Relaxed structures: CdZn3S2Se2

One point defect at a time was put into CdZn3S2Se2: Zn vacancy (next to 4 S); Se vacancy (next to 1 Cd and 3 Zn); Cd vacancy. The perfect cell has 32 atoms. Its lattice was held, and the atoms relaxed.

CdZn3S2Se2 (R3m), relaxed in PBEsol:
{"group": "R3m", "cell": {"a": 3.961, "c": 39.014}, "sites": [["Cd", "3a", 0, 0, 0.2522], ["S", "3a", 0, 0, 0.6872], ["S", "3a", 0, 0, 0.9438], ["Se", "3a", 0, 0, 0.1852], ["Se", "3a", 0, 0, 0.4348], ["Zn", "3a", 0, 0, 0.0031], ["Zn", "3a", 0, 0, 0.4971], ["Zn", "3a", 0, 0, 0.7466]]}

CdZn3S2Se2 (R3m), relaxed in r2SCAN+D4:
{"group": "R3m", "cell": {"a": 3.971, "c": 39.155}, "sites": [["Cd", "3a", 0, 0, 0.7479], ["S", "3a", 0, 0, 0.056], ["S", "3a", 0, 0, 0.3126], ["Se", "3a", 0, 0, 0.5653], ["Se", "3a", 0, 0, 0.815], ["Zn", "3a", 0, 0, 0.2533], ["Zn", "3a", 0, 0, 0.5031], ["Zn", "3a", 0, 0, 0.9968]]}

A neutral Zn vacancy (next to 4 S) in CdZn3S2Se2 (R3m), 32-atom cell, relaxed in r2SCAN:
{"group": "R3m", "cell": {"a": 7.975, "c": 39.292}, "sites": [["Cd", "3a", 0, 0, 0.2529], ["Cd", "9b", 0.1751, 0.3501, 0.5869], ["S", "3a", 0, 0, 0.6863], ["S", "3a", 0, 0, 0.9495], ["S", "9b", 0.1681, 0.3362, 0.2766], ["S", "9b", 0.1733, 0.3465, 0.0206], ["Se", "3a", 0, 0, 0.1848], ["Se", "3a", 0, 0, 0.4359], ["Se", "9b", 0.1667, 0.3334, 0.7676], ["Se", "9b", 0.1675, 0.335, 0.5188], ["Zn", "3a", 0, 0, 0.4981], ["Zn", "3a", 0, 0, 0.745], ["Zn", "9b", 0.0005, 0.5002, 0.4966], ["Zn", "9b", 0.0063, 0.5031, 0.0029], ["Zn", "9b", 0.1678, 0.3356, 0.0781]]}

A neutral Zn vacancy (next to 4 S) in CdZn3S2Se2 (R3m), 32-atom cell, relaxed in PBEsol:
{"group": "R3m", "cell": {"a": 7.923, "c": 39.014}, "sites": [["Cd", "3a", 0, 0, 0.7469], ["Cd", "9b", 0.0196, 0.5098, 0.7461], ["S", "3a", 0, 0, 0.0488], ["S", "3a", 0, 0, 0.3141], ["S", "9b", 0.0034, 0.5017, 0.0569], ["S", "9b", 0.0102, 0.5051, 0.3133], ["Se", "3a", 0, 0, 0.5641], ["Se", "3a", 0, 0, 0.8149], ["Se", "9b", 0.0002, 0.5001, 0.5658], ["Se", "9b", 0.0021, 0.501, 0.8141], ["Zn", "3a", 0, 0, 0.2552], ["Zn", "3a", 0, 0, 0.5017], ["Zn", "9b", 0.0027, 0.5013, 0.2556], ["Zn", "9b", 0.167, 0.3339, 0.8368], ["Zn", "9b", 0.1702, 0.3405, 0.3305]]}

A neutral Zn vacancy (next to 4 S) in CdZn3S2Se2 (R3m), 32-atom cell, relaxed in r2SCAN+D4:
{"group": "R3m", "cell": {"a": 7.943, "c": 39.155}, "sites": [["Cd", "3a", 0, 0, 0.2528], ["Cd", "9b", 0.1757, 0.3515, 0.587], ["S", "3a", 0, 0, 0.6862], ["S", "3a", 0, 0, 0.9504], ["S", "9b", 0.1682, 0.3364, 0.2766], ["S", "9b", 0.1723, 0.3445, 0.0203], ["Se", "3a", 0, 0, 0.1848], ["Se", "3a", 0, 0, 0.4359], ["Se", "9b", 0.1667, 0.3334, 0.7676], ["Se", "9b", 0.1676, 0.3352, 0.519], ["Zn", "3a", 0, 0, 0.4981], ["Zn", "3a", 0, 0, 0.745], ["Zn", "9b", 0.0006, 0.5003, 0.4965], ["Zn", "9b", 0.0064, 0.5032, 0.0029], ["Zn", "9b", 0.1677, 0.3355, 0.078]]}

A neutral Se vacancy (next to 1 Cd and 3 Zn) in CdZn3S2Se2 (R3m), 32-atom cell, relaxed in r2SCAN:
31
Lattice="3.9874 6.9064 0 3.9874 -6.9064 0 0 -4.6043 -13.0973" pbc="T T T"
Zn 5.908 -8.064 -13.053
Zn 7.942 -4.541 -13.053
Zn 5.977 -1.151 -13.051
Zn 3.958 -4.589 -12.955
S 3.952 -6.894 -12.253
S 5.951 -3.432 -12.253
S 3.969 0.009 -12.312
S 1.968 -3.44 -12.248
Zn 3.958 -6.921 -9.925
Zn 2.022 -3.472 -9.915
Zn 5.977 -3.423 -9.925
Zn 4.052 -0.039 -9.942
Se 3.998 -9.217 -9.078
Se 6.007 -5.772 -9.127
Se 2.035 -5.742 -8.949
Se 3.995 -2.347 -8.949
Zn 2.452 0.884 -6.799
Zn 7.906 -2.265 -6.646
Zn 2.156 -5.607 -6.415
Zn 3.938 -2.52 -6.415
Se 1.957 -1.188 -5.726
Se 5.942 -1.131 -5.745
Se 3.999 2.349 -5.726
Cd 3.778 -4.485 -4.076
Cd 6.016 -1.173 -3.059
Cd 1.876 -1.093 -3.009
Cd 3.877 2.372 -3.009
S 3.913 -6.639 -2.303
S 2.03 -3.476 -2.291
S 5.71 -3.526 -2.303
S 3.962 0.012 -2.169

A neutral Se vacancy (next to 1 Cd and 3 Zn) in CdZn3S2Se2 (R3m), 32-atom cell, relaxed in PBEsol:
31
Lattice="3.9614 6.8614 0 3.9614 -6.8614 0 0 -4.5742 -13.0047" pbc="T T T"
Zn 5.872 -8.011 -12.961
Zn 7.891 -4.514 -12.961
Zn 5.937 -1.143 -12.959
Zn 3.932 -4.559 -12.869
S 3.926 -6.849 -12.174
S 1.955 -3.418 -12.169
S 5.912 -3.41 -12.174
S 3.942 0.009 -12.229
Zn 3.931 -6.876 -9.857
Zn 5.937 -3.4 -9.857
Zn 4.027 -0.04 -9.866
Zn 2.013 -3.451 -9.848
Se 5.966 -5.734 -9.066
Se 3.975 -9.158 -9.015
Se 2.022 -5.704 -8.878
Se 3.969 -2.333 -8.878
Zn 2.429 0.883 -6.741
Zn 7.853 -2.249 -6.595
Zn 2.154 -5.562 -6.358
Zn 3.911 -2.519 -6.358
Se 1.944 -1.188 -5.675
Se 5.899 -1.121 -5.701
Se 3.979 2.338 -5.675
Cd 3.753 -4.456 -4.041
Cd 5.98 -1.167 -3.042
Cd 1.861 -1.085 -2.987
Cd 3.849 2.358 -2.987
S 3.886 -6.585 -2.297
S 2.019 -3.455 -2.283
S 5.663 -3.506 -2.297
S 3.938 0.011 -2.165

A neutral Se vacancy (next to 1 Cd and 3 Zn) in CdZn3S2Se2 (R3m), 32-atom cell, relaxed in r2SCAN+D4:
31
Lattice="3.9715 6.8788 0 3.9715 -6.8788 0 0 -4.5859 -13.0518" pbc="T T T"
Zn 5.884 -8.031 -13.007
Zn 7.91 -4.522 -13.007
Zn 5.954 -1.147 -13.007
Zn 3.942 -4.571 -12.91
S 3.952 0.009 -12.271
S 3.936 -6.866 -12.211
S 1.959 -3.426 -12.207
S 5.927 -3.418 -12.211
Zn 3.94 -6.893 -9.89
Zn 2.014 -3.458 -9.882
Zn 5.952 -3.409 -9.89
Zn 4.036 -0.04 -9.905
Se 5.981 -5.748 -9.094
Se 3.982 -9.18 -9.046
Se 2.026 -5.718 -8.913
Se 3.977 -2.339 -8.913
Zn 2.442 0.881 -6.772
Zn 7.867 -2.251 -6.62
Zn 2.168 -5.566 -6.386
Zn 3.917 -2.537 -6.386
Se 1.948 -1.186 -5.704
Se 5.908 -1.12 -5.731
Se 3.985 2.343 -5.704
Cd 3.772 -4.473 -4.063
Cd 5.993 -1.169 -3.059
Cd 1.868 -1.089 -3
Cd 3.861 2.363 -3
S 3.896 -6.606 -2.299
S 2.027 -3.466 -2.285
S 5.681 -3.514 -2.299
S 3.949 0.011 -2.162

A neutral Cd vacancy in CdZn3S2Se2 (R3m), 32-atom cell, spin-polarized, relaxed in r2SCAN:
{"group": "R3m", "cell": {"a": 7.975, "c": 39.292}, "sites": [["Cd", "9b", 0.0085, 0.5042, 0.7544], ["S", "3a", 0, 0, 0.1864], ["S", "3a", 0, 0, 0.4436], ["S", "9b", 0.0221, 0.5111, 0.4423], ["S", "9b", 0.1668, 0.3336, 0.5205], ["Se", "3a", 0, 0, 0.6877], ["Se", "3a", 0, 0, 0.9351], ["Se", "9b", 0.0003, 0.5002, 0.935], ["Se", "9b", 0.1672, 0.3345, 0.019], ["Zn", "3a", 0, 0, 0.2457], ["Zn", "3a", 0, 0, 0.5027], ["Zn", "3a", 0, 0, 0.9978], ["Zn", "9b", 0, 0.5, 0.2463], ["Zn", "9b", 0.0015, 0.5007, 0.5007], ["Zn", "9b", 0.1709, 0.3418, 0.3314]]}

A neutral Cd vacancy in CdZn3S2Se2 (R3m), 32-atom cell, spin-polarized, relaxed in PBEsol (doubtful):
{"group": "R3m", "cell": {"a": 7.923, "c": 39.014}, "sites": [["Cd", "9b", 0.1724, 0.3448, 0.0787], ["S", "3a", 0, 0, 0.0568], ["S", "3a", 0, 0, 0.314], ["S", "9b", 0.0003, 0.5002, 0.3131], ["S", "9b", 0.1802, 0.3604, 0.3915], ["Se", "3a", 0, 0, 0.5648], ["Se", "3a", 0, 0, 0.8093], ["Se", "9b", 0.0019, 0.501, 0.814], ["Se", "9b", 0.1669, 0.3337, 0.8981], ["Zn", "3a", 0, 0, 0.2546], ["Zn", "3a", 0, 0, 0.5019], ["Zn", "3a", 0, 0, 0.9975], ["Zn", "9b", 0.014, 0.507, 0.5019], ["Zn", "9b", 0.1667, 0.3335, 0.5874], ["Zn", "9b", 0.1672, 0.3344, 0.3331]]}

A neutral Cd vacancy in CdZn3S2Se2 (R3m), 32-atom cell, spin-polarized, relaxed in r2SCAN+D4 (doubtful):
{"group": "R3m", "cell": {"a": 7.943, "c": 39.155}, "sites": [["Cd", "9b", 0.01, 0.505, 0.7543], ["S", "3a", 0, 0, 0.1861], ["S", "3a", 0, 0, 0.4435], ["S", "9b", 0.0255, 0.5127, 0.4421], ["S", "9b", 0.1668, 0.3336, 0.5205], ["Se", "3a", 0, 0, 0.6898], ["Se", "3a", 0, 0, 0.9352], ["Se", "9b", 0.0004, 0.5002, 0.9352], ["Se", "9b", 0.1674, 0.3349, 0.019], ["Zn", "3a", 0, 0, 0.2455], ["Zn", "3a", 0, 0, 0.5027], ["Zn", "3a", 0, 0, 0.9979], ["Zn", "9b", 0.0002, 0.5001, 0.2461], ["Zn", "9b", 0.0016, 0.5008, 0.5004], ["Zn", "9b", 0.1729, 0.3459, 0.3314]]}
